TmBi2Se4Br (P4/mmm)

TmBi2Se4Br was modelled from TmBi2O4Br (P4/mmm) by replacing O by Se.

PBEsol: plane-wave DFT (VASP), gave the structure
HSE06: hybrid DFT (our DFT code), relaxed for itself
MACE-MPA-0: machine-learned potential, relaxed for itself

Computing times, on virtual CPUs of a shared AMD EPYC server
Method | k-points | One run
PBEsol (VASP) | 8×8×4 | not given
r2SCAN (VASP) | 8×8×4 | not given
HSE06 (our DFT code) | 7×7×3 | 6 min on 16 CPUs
MACE-MPA-0 | n/a | under 1 s on 1 CPU
One run is the wall time to compute the 8-atom cell from scratch, at fixed geometry with those k-points, plus any analysis of its bands, orbitals and charges, which differs between methods.

A machine-learned potential finds that this structure, once disturbed, distorts and gains at least 164 meV per atom. The formation energy's elemental references include the Br2 molecule. PBEsol: Without U the 4f levels lie too near the Fermi level. HSE06: An open 4f shell can settle in one of several states, which need not be the lowest. HSE06 tends to make a metal's bands too wide and its moments too large, so a GGA is often nearer to measurement. The density of states is a broadened average over interpolated bands, and can be 20% or more from the value at the Fermi level itself. The spins were started parallel, and another order may lie lower.

{"space_group": "P4/mmm (No. 123)", "abc_angstrom": [4.786, 4.786, 9.891], "angles": [90, 90, 90], "sites": [["Se", "4i", 0, 0.5, 0.1736], ["Br", "1b", 0, 0, 0.5], ["Tm", "1a", 0, 0, 0], ["Bi", "2h", 0.5, 0.5, 0.3222]]}

Property | Method and value
Formation energy (eV/atom) | PBEsol gives −0.701, MACE-MPA-0 gives −0.801
Spin moment per atom (μB) | PBEsol gives 0.21, HSE06 gives 0.23
Volume per atom (Å³) | PBEsol gives 28.32, HSE06 gives 29.91, MACE-MPA-0 gives 29.20
Density of states at E_F (states/eV per atom) | PBEsol gives 1.03, HSE06 gives 0.67

It has no band gap in PBEsol, and the states at the Fermi level are mainly Tm f. It has none in HSE06 either. PBEsol+U in our DFT code has no result, as its electronic state failed the program's own checks. r2SCAN-L in the program VASP has no result, as it failed a test of convergence.

At 0 K, PBEsol in our DFT code finds it unstable, with imaginary vibration at the zone centre (down to 44i cm⁻¹).